Orthorhombic YMgGe from first principles

This crystal was modelled from YAlGe (Cmcm) by replacing Al by Mg.

Method
The geometry is from PBE (GPAW, 550 eV cutoff) under symmetry constraints. Values from the machine-learned potential MACE-MPA-0 follow a separate relaxation.

Computing times, on virtual CPUs of a shared server
Method | k-points | One run
PBE (GPAW) | 9×9×6 | 5.2 min on 2 CPUs
MACE-MPA-0 | n/a | under 1 s on 1 CPU
One run is the wall time to compute the 6-atom cell from scratch, at fixed geometry with those k-points, plus any analysis of its bands, orbitals and charges, which differs between methods.

The density of states is a broadened average over interpolated bands, and can be 20% or more from the value at the Fermi level itself.

Structure
The crystal is orthorhombic (Cmcm). Its primitive cell in extended XYZ format, in Å:
6
Lattice="2.1151 -5.3121 0 2.1151 5.3121 0 0 0 6.0296" pbc="T T T"
Mg 0 0 0
Mg 0 0 3.015
Ge 2.115 1.145 1.507
Ge 2.115 -1.145 4.522
Y 2.115 2.132 4.522
Y 2.115 -2.132 1.507

Stability
At 0 K, MACE-MPA-0 finds no imaginary vibration in a supercell of 48 atoms.

Properties
Property | PBE | MACE-MPA-0
Formation energy (eV/atom) | −0.578 | −0.590
Volume per atom (Å³) | 22.58 | 22.52
Bulk modulus (GPa) | n/a | 61
Density of states at E_F (states/eV per atom) | 0.56 | n/a

It has no band gap in PBE.